Relaxed structures: SrZn3

The amount of Mg in SrZn3 was varied, by putting it in place of one Zn atom (site 1 of 2) in cells of 32, 16 and 8 atoms. In each cell the atoms and the lattice relaxed.

SrZn3 (Pmmn), relaxed in AM05 (VASP):
{"group": "Pmmn", "origin": 2, "cell": {"a": 4.312, "b": 6.566, "c": 6.106}, "sites": [["Sr", "2a", 0.25, 0.25, 0.1082], ["Zn", "2b", 0.25, 0.75, 0.3215], ["Zn", "4e", 0.25, 0.0433, 0.6108]]}

SrZn3 (Pmmn), relaxed in HSE03 (our DFT code):
{"group": "Pmmn", "origin": 2, "cell": {"a": 4.381, "b": 6.912, "c": 6.143}, "sites": [["Sr", "2a", 0.25, 0.25, 0.1098], ["Zn", "2b", 0.25, 0.75, 0.3326], ["Zn", "4e", 0.25, 0.0466, 0.6106]]}

SrZn3 (Pmmn), relaxed in HSE06 (our DFT code):
{"group": "Pmmn", "origin": 2, "cell": {"a": 4.372, "b": 6.96, "c": 6.113}, "sites": [["Sr", "2a", 0.25, 0.25, 0.1095], ["Zn", "2b", 0.25, 0.75, 0.3373], ["Zn", "4e", 0.25, 0.0482, 0.6094]]}

Mg substituting for Zn (site 1 of 2) in SrZn3 (Pmmn), 4.17% Mg, relaxed in r2SCAN (our DFT code):
{"group": "Fmm2", "cell": {"a": 13.801, "b": 17.318, "c": 12.11}, "sites": [["Mg", "4a", 0, 0, 0.7074], ["Sr", "8b", 0.25, 0.25, 0.3224], ["Sr", "8c", 0, 0.1242, 0.4315], ["Sr", "8c", 0, 0.1297, 0.9307], ["Sr", "8d", 0.2474, 0, 0.3202], ["Zn", "4a", 0, 0, 0.2035], ["Zn", "8c", 0, 0.25, 0.7006], ["Zn", "8d", 0.1477, 0, 0.0689], ["Zn", "8d", 0.1558, 0, 0.5697], ["Zn", "16e", 0.0991, 0.1249, 0.1793], ["Zn", "16e", 0.1056, 0.1282, 0.6784], ["Zn", "16e", 0.1519, 0.2492, 0.0716], ["Zn", "16e", 0.2474, 0.1252, 0.0459]]}

Mg substituting for Zn (site 1 of 2) in SrZn3 (Pmmn), 4.17% Mg, relaxed in PBEsol (our DFT code):
{"group": "Fmm2", "cell": {"a": 13.383, "b": 17.281, "c": 12.081}, "sites": [["Mg", "4a", 0, 0, 0.7154], ["Sr", "8b", 0.25, 0.25, 0.3218], ["Sr", "8c", 0, 0.1244, 0.4321], ["Sr", "8c", 0, 0.1303, 0.9315], ["Sr", "8d", 0.2462, 0, 0.3198], ["Zn", "4a", 0, 0, 0.2113], ["Zn", "8c", 0, 0.25, 0.2087], ["Zn", "8d", 0.1441, 0, 0.0661], ["Zn", "8d", 0.1542, 0, 0.5688], ["Zn", "16e", 0.1016, 0.1249, 0.181], ["Zn", "16e", 0.1079, 0.128, 0.68], ["Zn", "16e", 0.1498, 0.2493, 0.0702], ["Zn", "16e", 0.2473, 0.125, 0.0377]]}

Mg substituting for Zn (site 1 of 2) in SrZn3 (Pmmn), 4.17% Mg, relaxed in HSE03 (our DFT code):
{"group": "Fmm2", "cell": {"a": 13.739, "b": 17.743, "c": 12.36}, "sites": [["Mg", "4a", 0, 0, 0.7135], ["Sr", "8b", 0.25, 0.25, 0.3215], ["Sr", "8c", 0, 0.1243, 0.4324], ["Sr", "8c", 0, 0.1295, 0.9315], ["Sr", "8d", 0.2472, 0, 0.3196], ["Zn", "4a", 0, 0, 0.2117], ["Zn", "8c", 0, 0.2499, 0.2093], ["Zn", "8d", 0.145, 0, 0.0673], ["Zn", "8d", 0.154, 0, 0.5685], ["Zn", "16e", 0.1017, 0.1249, 0.1808], ["Zn", "16e", 0.1075, 0.1277, 0.68], ["Zn", "16e", 0.1496, 0.2494, 0.0705], ["Zn", "16e", 0.2474, 0.1252, 0.0375]]}

Mg substituting for Zn (site 1 of 2) in SrZn3 (Pmmn), 4.17% Mg, relaxed in HSE06 (our DFT code):
{"group": "Fmm2", "cell": {"a": 13.773, "b": 17.725, "c": 12.33}, "sites": [["Mg", "4a", 0, 0, 0.713], ["Sr", "8b", 0.25, 0.25, 0.3216], ["Sr", "8c", 0, 0.1244, 0.4322], ["Sr", "8c", 0, 0.1296, 0.9314], ["Sr", "8d", 0.2472, 0, 0.3196], ["Zn", "4a", 0, 0, 0.2107], ["Zn", "8c", 0, 0.2498, 0.2081], ["Zn", "8d", 0.1456, 0, 0.0679], ["Zn", "8d", 0.1542, 0, 0.569], ["Zn", "16e", 0.1012, 0.1249, 0.1801], ["Zn", "16e", 0.1069, 0.1277, 0.6794], ["Zn", "16e", 0.1501, 0.2494, 0.0711], ["Zn", "16e", 0.2474, 0.1252, 0.0385]]}

Mg substituting for Zn (site 1 of 2) in SrZn3 (Pmmn), 8.33% Mg, relaxed in r2SCAN (our DFT code):
{"group": "Fmm2", "cell": {"a": 8.742, "b": 13.836, "c": 12.131}, "sites": [["Mg", "4a", 0, 0, 0.0853], ["Sr", "8c", 0, 0.249, 0.696], ["Sr", "8d", 0.2402, 0, 0.8084], ["Zn", "4a", 0, 0, 0.5743], ["Zn", "8b", 0.25, 0.25, 0.4195], ["Zn", "8c", 0, 0.1505, 0.4431], ["Zn", "8c", 0, 0.1549, 0.9456], ["Zn", "16e", 0.2429, 0.1038, 0.5538]]}

Mg substituting for Zn (site 1 of 2) in SrZn3 (Pmmn), 8.33% Mg, relaxed in PBEsol (our DFT code):
{"group": "Fmm2", "cell": {"a": 8.724, "b": 13.317, "c": 12.162}, "sites": [["Mg", "4a", 0, 0, 0.0949], ["Sr", "8c", 0, 0.2474, 0.6962], ["Sr", "8d", 0.238, 0, 0.8088], ["Zn", "4a", 0, 0, 0.5856], ["Zn", "8b", 0.25, 0.25, 0.409], ["Zn", "8c", 0, 0.1456, 0.44], ["Zn", "8c", 0, 0.1537, 0.9454], ["Zn", "16e", 0.2436, 0.1071, 0.5552]]}

Mg substituting for Zn (site 1 of 2) in SrZn3 (Pmmn), 8.33% Mg, relaxed in HSE03 (our DFT code):
{"group": "Fmm2", "cell": {"a": 8.952, "b": 13.646, "c": 12.471}, "sites": [["Mg", "4a", 0, 0, 0.0928], ["Sr", "8c", 0, 0.2482, 0.6963], ["Sr", "8d", 0.24, 0, 0.8085], ["Zn", "4a", 0, 0, 0.587], ["Zn", "8b", 0.25, 0.25, 0.4082], ["Zn", "8c", 0, 0.1458, 0.4415], ["Zn", "8c", 0, 0.1531, 0.9447], ["Zn", "16e", 0.2443, 0.1072, 0.5555]]}

Mg substituting for Zn (site 1 of 2) in SrZn3 (Pmmn), 8.33% Mg, relaxed in HSE06 (our DFT code):
{"group": "Fmm2", "cell": {"a": 8.943, "b": 13.64, "c": 12.463}, "sites": [["Mg", "4a", 0, 0, 0.0933], ["Sr", "8c", 0, 0.2481, 0.6962], ["Sr", "8d", 0.2399, 0, 0.8085], ["Zn", "4a", 0, 0, 0.5869], ["Zn", "8b", 0.25, 0.25, 0.4082], ["Zn", "8c", 0, 0.146, 0.4417], ["Zn", "8c", 0, 0.1531, 0.945], ["Zn", "16e", 0.2443, 0.1071, 0.5552]]}

Mg substituting for Zn (site 1 of 2) in SrZn3 (Pmmn), 16.7% Mg, relaxed in r2SCAN (our DFT code):
8
Lattice="-4.3814 0 0 0 0 -6.1073 0 -7.0968 0" pbc="T T T"
Sr -2.191 -3.548 -5.464
Mg -2.191 0 -3.994
Zn 0 -5.485 -3.713
Zn 0 -1.612 -3.713
Zn -2.191 -4.881 -2.373
Zn -2.191 -2.215 -2.373
Zn 0 -3.548 -2.02
Sr 0 0 -0.779

Mg substituting for Zn (site 1 of 2) in SrZn3 (Pmmn), 16.7% Mg, relaxed in PBEsol (our DFT code):
8
Lattice="-4.3679 0 0 0 0 -6.07 0 -6.9247 0" pbc="T T T"
Sr -2.184 -3.462 -5.427
Mg -2.184 0 -4.04
Zn 0 -5.303 -3.711
Zn 0 -1.622 -3.711
Zn -2.184 -4.781 -2.341
Zn -2.184 -2.143 -2.341
Zn 0 -3.462 -1.91
Sr 0 0 -0.798

Mg substituting for Zn (site 1 of 2) in SrZn3 (Pmmn), 16.7% Mg, relaxed in AM05 (VASP):
8
Lattice="-4.3852 0 0 0 0 -6.0937 0 -6.9311 0" pbc="T T T"
Sr -2.193 -3.466 -5.447
Mg -2.193 0 -4.063
Zn 0 -5.314 -3.721
Zn 0 -1.617 -3.721
Zn -2.193 -4.785 -2.353
Zn -2.193 -2.146 -2.353
Zn 0 -3.466 -1.916
Sr 0 0 -0.8

Mg substituting for Zn (site 1 of 2) in SrZn3 (Pmmn), 16.7% Mg, relaxed in HSE03 (our DFT code):
8
Lattice="-4.4735 0 0 0 0 -6.2019 0 -7.106 0" pbc="T T T"
Sr -2.237 -3.553 -5.539
Mg -2.237 0 -4.116
Zn 0 -5.475 -3.794
Zn 0 -1.631 -3.794
Zn -2.237 -4.912 -2.394
Zn -2.237 -2.194 -2.394
Zn 0 -3.553 -1.975
Sr 0 0 -0.802

Mg substituting for Zn (site 1 of 2) in SrZn3 (Pmmn), 16.7% Mg, relaxed in HSE06 (our DFT code):
8
Lattice="-4.4666 0 0 0 0 -6.1953 0 -7.1184 0" pbc="T T T"
Sr -2.233 -3.559 -5.533
Mg -2.233 0 -4.104
Zn 0 -5.488 -3.785
Zn 0 -1.63 -3.785
Zn -2.233 -4.916 -2.396
Zn -2.233 -2.202 -2.396
Zn 0 -3.559 -1.982
Sr 0 0 -0.8
